Relaxed structures: LuB2

In LuB2, a fraction x of the Lu atoms was replaced by Ti. Every composition used one cell of 6 atoms with 2 of these sites, and the atoms and the lattice relaxed.

LuB2 (P6/mmm), relaxed in PBEsol (GPAW):
{"group": "P6/mmm", "cell": {"a": 3.212, "c": 3.654}, "sites": [["B", "2d", "1/3", "2/3", 0.5], ["Lu", "1a", 0, 0, 0]]}

TiB2 (P6/mmm), relaxed in PBEsol (GPAW):
{"group": "P6/mmm", "cell": {"a": 3.019, "c": 3.189}, "sites": [["B", "2d", "1/3", "2/3", 0.5], ["Ti", "1a", 0, 0, 0]]}
